Relaxed structures: Al3B5N8

Hydrostatic pressure was applied to Al3B5N8. The atoms and the lattice relaxed at each pressure.

Al3B5N8 (Pmm2), at 0.5 GPa, relaxed in rev-vdW-DF2 (VASP):
{"group": "Pmm2", "cell": {"a": 5.45, "b": 6.152, "c": 4.825}, "sites": [["Al", "1a", 0, 0, 0.0076], ["Al", "1b", 0, 0.5, 0.6475], ["Al", "1c", 0.5, 0, 0.0038], ["B", "1d", 0.5, 0.5, 0.671], ["B", "2e", 0.253, 0, 0.5037], ["B", "2f", 0.2601, 0.5, 0.1554], ["N", "1a", 0, 0, 0.6433], ["N", "1b", 0, 0.5, 0.2733], ["N", "1c", 0.5, 0, 0.6416], ["N", "1d", 0.5, 0.5, 0.3375], ["N", "2e", 0.2508, 0, 0.216], ["N", "2f", 0.2791, 0.5, 0.8455]]}

Al3B5N8 (Pmm2), at 1 GPa, relaxed in rev-vdW-DF2 (VASP):
{"group": "Pmm2", "cell": {"a": 5.447, "b": 6.08, "c": 4.824}, "sites": [["Al", "1a", 0, 0, 0.0069], ["Al", "1b", 0, 0.5, 0.6481], ["Al", "1c", 0.5, 0, 0.0029], ["B", "1d", 0.5, 0.5, 0.6716], ["B", "2e", 0.2531, 0, 0.5029], ["B", "2f", 0.2601, 0.5, 0.1563], ["N", "1a", 0, 0, 0.6425], ["N", "1b", 0, 0.5, 0.2739], ["N", "1c", 0.5, 0, 0.6407], ["N", "1d", 0.5, 0.5, 0.3383], ["N", "2e", 0.2509, 0, 0.2154], ["N", "2f", 0.2791, 0.5, 0.8463]]}

Al3B5N8 (Pmm2), at 2 GPa, relaxed in rev-vdW-DF2 (VASP):
{"group": "Pmm2", "cell": {"a": 5.442, "b": 5.956, "c": 4.82}, "sites": [["Al", "1a", 0, 0, 0.0065], ["Al", "1b", 0, 0.5, 0.6484], ["Al", "1c", 0.5, 0, 0.0019], ["B", "1d", 0.5, 0.5, 0.672], ["B", "2e", 0.2533, 0, 0.5021], ["B", "2f", 0.2601, 0.5, 0.1573], ["N", "1a", 0, 0, 0.6419], ["N", "1b", 0, 0.5, 0.2744], ["N", "1c", 0.5, 0, 0.6398], ["N", "1d", 0.5, 0.5, 0.3393], ["N", "2e", 0.251, 0, 0.2147], ["N", "2f", 0.2791, 0.5, 0.8472]]}
